Computed properties of MoCuCo5Al (Amm2)

This crystal was derived from MoIrCo5Al (Amm2; itself made from Co3Al by substitution) by replacing Ir by Cu.

We optimised the atoms and lattice with plane-wave PBEsol in GPAW, keeping the symmetry. We then ran r2SCAN (VASP) on the result. For comparison we relaxed it with the machine-learned potential PET-OMat-S.

Computing times, on virtual CPUs of a shared Intel Xeon server
Method | k-points | One run
PBEsol (GPAW) | 9×8×8 | 4.8 min on 8 CPUs
r2SCAN (VASP) | 9×8×8 | not given
PET-OMat-S | n/a | under 1 s on 1 CPU
PBEsol+DMFT (w2dynamics) | 8×8×8 | not given
One run is the wall time to compute the 8-atom cell from scratch, at fixed geometry with those k-points, plus any analysis of its bands, orbitals and charges, which differs between methods. DMFT's k-points and times are for primitive cells, which can have fewer atoms, and one run covers its bands and all the iterations of its loop.

The density of states is a broadened average over interpolated bands, and can be 20% or more from the value at the Fermi level itself. The spins were started parallel, and another order may lie lower.

data_MoCuCo5Al
_symmetry_space_group_name_H-M 'Amm2'
_symmetry_Int_Tables_number 38
_cell_length_a 4.091
_cell_length_b 5.068
_cell_length_c 8.658
_cell_angle_alpha 90
_cell_angle_beta 90
_cell_angle_gamma 90
loop_
_atom_site_label
_atom_site_fract_x
_atom_site_fract_y
_atom_site_fract_z
Al1 0 0 0.3385
Co1 0.5 0.2577 0.4166
Co2 0.5 0 0.1652
Co3 0 0.2409 0.0839
Mo1 0.5 0 0.6573
Cu1 0 0 0.8379

At 0 K, PET-OMat-S finds no imaginary vibration in a supercell of 64 atoms.

Formation energy (eV/atom): PBEsol gives −0.053, PET-OMat-S gives −0.047
Spin moment per atom (μB): PBEsol gives 0.38, r2SCAN gives 0.71
Volume per atom (Å³): PBEsol gives 11.22, PET-OMat-S gives 11.56
Bulk modulus (GPa): PET-OMat-S gives 182
Density of states at E_F (states/eV per atom): PBEsol gives 1.17, r2SCAN gives 0.83

It has no band gap in PBEsol, and the states at the Fermi level are mainly Co d. Dynamical mean-field theory (PBEsol+DMFT in w2dynamics; U = 7.3 eV and J = 0.88 eV on Co d; U = 3.2 eV and J = 0.53 eV on Mo d) describes the paramagnet at 600 K. Such results depend on U and J. The paramagnet is a Fermi liquid. It has a mass enhancement of 1.7 and no large unscreened d moment.